Crystal record: Zr3NbAl2C2 (P3m1)

The starting structure is a calculated one, made by putting other elements into a structure from the Materials Project or the Crystallography Open Database and relaxing it with the learned potential PET-OMat.

How was it computed?
We optimised the atoms and lattice with plane-wave r2SCAN in our DFT code, keeping the symmetry. We then ran the hybrid HSE06 (our DFT code) on the result. For comparison we relaxed it with PBEsol (our DFT code).

Computing times, on virtual CPUs of a shared AMD EPYC server
Method | k-points | One run
r2SCAN (our DFT code) | 14×14×3 | 65 s on 1 CPU
r2SCAN (VASP) | 14×14×3 | not given
PBEsol (our DFT code) | 14×14×3 | 45 s on 1 CPU
r2SCAN+D3(BJ) (our DFT code) | 14×14×3 | 47 s on 1 CPU
HSE06 (our DFT code) | 13×13×3 | 64 s on 8 CPUs
One run is the wall time to compute the 8-atom cell from scratch, at fixed geometry with those k-points, plus any analysis of its bands, orbitals and charges, which differs between methods.

The formation energy's elemental references include diamond-cubic C. HSE06 tends to make a metal's bands too wide and its moments too large, so a GGA is often nearer to measurement. The density of states is a broadened average over interpolated bands, and can be 20% or more from the value at the Fermi level itself.

Where are the atoms?
{"space_group": "P3m1 (No. 156)", "abc_angstrom": [3.258, 3.258, 14.428], "angles": [90, 90, 120], "sites": [["C", "1c", 0.6667, 0.3333, 0.5789], ["C", "1c", 0.6667, 0.3333, 0.0897], ["Al", "1a", 0, 0, 0.3248], ["Al", "1b", 0.3333, 0.6667, 0.8333], ["Zr", "1a", 0, 0, 0.9989], ["Zr", "1a", 0, 0, 0.6675], ["Zr", "1b", 0.3333, 0.6667, 0.4889], ["Nb", "1b", 0.3333, 0.6667, 0.1715]]}

What is known of its stability?
At 0 K, PBEsol finds no imaginary vibration at the zone centre.

What does the calculation predict?
Property | r2SCAN | HSE06 | PBEsol
Formation energy (eV/atom) | −0.731 | n/a | −0.677
Volume per atom (Å³) | 16.58 | n/a | 16.23
Bulk modulus (GPa) | n/a | n/a | 144
Density of states at E_F (states/eV per atom) | 0.36 | 0.29 | 0.38
Shear modulus (GPa) | n/a | n/a | 100

It has no band gap in r2SCAN, and the states at the Fermi level are mainly Zr d and Nb d. It has none in HSE06 either.